Relaxed structures: SiGe7

A uniaxial stress strained SiGe7 along [001]. Positive strain is tensile. The atoms and the rest of the lattice relaxed, so that the only stress is the imposed one.

SiGe7 (P-4m2), relaxed in AM05 (VASP):
{"group": "P-4m2", "cell": {"a": 4.01, "c": 11.313}, "sites": [["Ge", "1c", 0.5, 0.5, 0.5], ["Ge", "2e", 0, 0, 0.2474], ["Ge", "2g", 0, 0.5, 0.3736], ["Ge", "2g", 0, 0.5, 0.8794], ["Si", "1b", 0.5, 0.5, 0]]}

SiGe7 (P-4m2), relaxed in rSCAN (GPAW):
{"group": "P-4m2", "cell": {"a": 3.995, "c": 11.278}, "sites": [["Ge", "1c", 0.5, 0.5, 0.5], ["Ge", "2e", 0, 0, 0.2478], ["Ge", "2g", 0, 0.5, 0.3738], ["Ge", "2g", 0, 0.5, 0.8789], ["Si", "1b", 0.5, 0.5, 0]]}

SiGe7 (P-4m2), -3% uniaxial strain along [001], relaxed in r2SCAN (VASP):
{"group": "P-4m2", "cell": {"a": 4.023, "c": 10.926}, "sites": [["Ge", "1c", 0.5, 0.5, 0.5], ["Ge", "2e", 0, 0, 0.2475], ["Ge", "2g", 0, 0.5, 0.3738], ["Ge", "2g", 0, 0.5, 0.8794], ["Si", "1b", 0.5, 0.5, 0]]}

SiGe7 (P-4m2), -3% uniaxial strain along [001], relaxed in PBEsol (GPAW):
{"group": "P-4m2", "cell": {"a": 4.037, "c": 10.943}, "sites": [["Ge", "1c", 0.5, 0.5, 0.5], ["Ge", "2e", 0, 0, 0.2475], ["Ge", "2g", 0, 0.5, 0.3737], ["Ge", "2g", 0, 0.5, 0.8794], ["Si", "1b", 0.5, 0.5, 0]]}

SiGe7 (P-4m2), -3% uniaxial strain along [001], relaxed in AM05 (VASP):
{"group": "P-4m2", "cell": {"a": 4.046, "c": 10.975}, "sites": [["Ge", "1c", 0.5, 0.5, 0.5], ["Ge", "2e", 0, 0, 0.2473], ["Ge", "2g", 0, 0.5, 0.3736], ["Ge", "2g", 0, 0.5, 0.8797], ["Si", "1b", 0.5, 0.5, 0]]}

SiGe7 (P-4m2), -1.5% uniaxial strain along [001], relaxed in r2SCAN (VASP):
{"group": "P-4m2", "cell": {"a": 4.006, "c": 11.095}, "sites": [["Ge", "1c", 0.5, 0.5, 0.5], ["Ge", "2e", 0, 0, 0.2476], ["Ge", "2g", 0, 0.5, 0.3738], ["Ge", "2g", 0, 0.5, 0.8793], ["Si", "1b", 0.5, 0.5, 0]]}

SiGe7 (P-4m2), -1.5% uniaxial strain along [001], relaxed in PBEsol (GPAW):
{"group": "P-4m2", "cell": {"a": 4.018, "c": 11.112}, "sites": [["Ge", "1c", 0.5, 0.5, 0.5], ["Ge", "2e", 0, 0, 0.2476], ["Ge", "2g", 0, 0.5, 0.3738], ["Ge", "2g", 0, 0.5, 0.8792], ["Si", "1b", 0.5, 0.5, 0]]}

SiGe7 (P-4m2), -1.5% uniaxial strain along [001], relaxed in AM05 (VASP):
{"group": "P-4m2", "cell": {"a": 4.027, "c": 11.144}, "sites": [["Ge", "1c", 0.5, 0.5, 0.5], ["Ge", "2e", 0, 0, 0.2473], ["Ge", "2g", 0, 0.5, 0.3736], ["Ge", "2g", 0, 0.5, 0.8795], ["Si", "1b", 0.5, 0.5, 0]]}

SiGe7 (P-4m2), +1.5% uniaxial strain along [001], relaxed in r2SCAN (VASP):
{"group": "P-4m2", "cell": {"a": 3.974, "c": 11.433}, "sites": [["Ge", "1c", 0.5, 0.5, 0.5], ["Ge", "2e", 0, 0, 0.2476], ["Ge", "2g", 0, 0.5, 0.3737], ["Ge", "2g", 0, 0.5, 0.8791], ["Si", "1b", 0.5, 0.5, 0]]}

SiGe7 (P-4m2), +1.5% uniaxial strain along [001], relaxed in PBEsol (GPAW):
{"group": "P-4m2", "cell": {"a": 3.984, "c": 11.451}, "sites": [["Ge", "1c", 0.5, 0.5, 0.5], ["Ge", "2e", 0, 0, 0.2476], ["Ge", "2g", 0, 0.5, 0.3738], ["Ge", "2g", 0, 0.5, 0.8791], ["Si", "1b", 0.5, 0.5, 0]]}

SiGe7 (P-4m2), +1.5% uniaxial strain along [001], relaxed in AM05 (VASP):
{"group": "P-4m2", "cell": {"a": 3.994, "c": 11.484}, "sites": [["Ge", "1c", 0.5, 0.5, 0.5], ["Ge", "2e", 0, 0, 0.2474], ["Ge", "2g", 0, 0.5, 0.3736], ["Ge", "2g", 0, 0.5, 0.8794], ["Si", "1b", 0.5, 0.5, 0]]}

SiGe7 (P-4m2), +1.5% uniaxial strain along [001], relaxed in rSCAN (GPAW):
{"group": "P-4m2", "cell": {"a": 3.979, "c": 11.448}, "sites": [["Ge", "1c", 0.5, 0.5, 0.5], ["Ge", "2e", 0, 0, 0.2478], ["Ge", "2g", 0, 0.5, 0.3738], ["Ge", "2g", 0, 0.5, 0.8788], ["Si", "1b", 0.5, 0.5, 0]]}

SiGe7 (P-4m2), +3% uniaxial strain along [001], relaxed in r2SCAN (VASP):
{"group": "P-4m2", "cell": {"a": 3.959, "c": 11.602}, "sites": [["Ge", "1c", 0.5, 0.5, 0.5], ["Ge", "2e", 0, 0, 0.2476], ["Ge", "2g", 0, 0.5, 0.3738], ["Ge", "2g", 0, 0.5, 0.8791], ["Si", "1b", 0.5, 0.5, 0]]}

SiGe7 (P-4m2), +3% uniaxial strain along [001], relaxed in PBEsol (GPAW):
{"group": "P-4m2", "cell": {"a": 3.969, "c": 11.62}, "sites": [["Ge", "1c", 0.5, 0.5, 0.5], ["Ge", "2e", 0, 0, 0.2476], ["Ge", "2g", 0, 0.5, 0.3737], ["Ge", "2g", 0, 0.5, 0.879], ["Si", "1b", 0.5, 0.5, 0]]}

SiGe7 (P-4m2), +3% uniaxial strain along [001], relaxed in AM05 (VASP):
{"group": "P-4m2", "cell": {"a": 3.982, "c": 11.653}, "sites": [["Ge", "1c", 0.5, 0.5, 0.5], ["Ge", "2e", 0, 0, 0.2474], ["Ge", "2g", 0, 0.5, 0.3736], ["Ge", "2g", 0, 0.5, 0.8793], ["Si", "1b", 0.5, 0.5, 0]]}

SiGe7 (P-4m2), +3% uniaxial strain along [001], other dimensions held, relaxed in r2SCAN (VASP):
{"group": "P-4m2", "cell": {"a": 3.991, "c": 11.602}, "sites": [["Ge", "1c", 0.5, 0.5, 0.5], ["Ge", "2e", 0, 0, 0.2476], ["Ge", "2g", 0, 0.5, 0.3737], ["Ge", "2g", 0, 0.5, 0.8791], ["Si", "1b", 0.5, 0.5, 0]]}

SiGe7 (P-4m2), +3% uniaxial strain along [001], other dimensions held, relaxed in PBEsol (GPAW):
{"group": "P-4m2", "cell": {"a": 4.0, "c": 11.62}, "sites": [["Ge", "1c", 0.5, 0.5, 0.5], ["Ge", "2e", 0, 0, 0.2476], ["Ge", "2g", 0, 0.5, 0.3737], ["Ge", "2g", 0, 0.5, 0.8791], ["Si", "1b", 0.5, 0.5, 0]]}

SiGe7 (P-4m2), +3% uniaxial strain along [001], other dimensions held, relaxed in AM05 (VASP):
{"group": "P-4m2", "cell": {"a": 4.011, "c": 11.653}, "sites": [["Ge", "1c", 0.5, 0.5, 0.5], ["Ge", "2e", 0, 0, 0.2474], ["Ge", "2g", 0, 0.5, 0.3736], ["Ge", "2g", 0, 0.5, 0.8794], ["Si", "1b", 0.5, 0.5, 0]]}
